Relaxed structures: Sn4GeSe10

In Sn4GeSe10, every Ge atom was replaced by Si or Zr. Each began in the structure of Sn4GeSe10, and the atoms and the lattice relaxed within its symmetry.

Sn4ZrSe10 (P-3m1), relaxed in PBE+D3(BJ) (GPAW) (doubtful):
{"group": "P-3m1", "cell": {"a": 3.813, "c": 30.084}, "sites": [["Se", "2d", "1/3", "2/3", 0.0519], ["Se", "2d", "1/3", "2/3", 0.2527], ["Se", "2d", "1/3", "2/3", 0.4529], ["Se", "2d", "1/3", "2/3", 0.6534], ["Se", "2d", "1/3", "2/3", 0.8535], ["Sn", "2c", 0, 0, 0.1996], ["Sn", "2c", 0, 0, 0.3997], ["Zr", "1a", 0, 0, 0]]}

Sn4ZrSe10 (P-3m1), held on the lattice of Sn4GeSe10, relaxed in PBE+D3(BJ) (GPAW):
{"group": "P-3m1", "cell": {"a": 3.793, "c": 29.832}, "sites": [["Se", "2d", "1/3", "2/3", 0.0526], ["Se", "2d", "1/3", "2/3", 0.2534], ["Se", "2d", "1/3", "2/3", 0.4534], ["Se", "2d", "1/3", "2/3", 0.654], ["Se", "2d", "1/3", "2/3", 0.8539], ["Sn", "2c", 0, 0, 0.1997], ["Sn", "2c", 0, 0, 0.3997], ["Zr", "1a", 0, 0, 0]]}
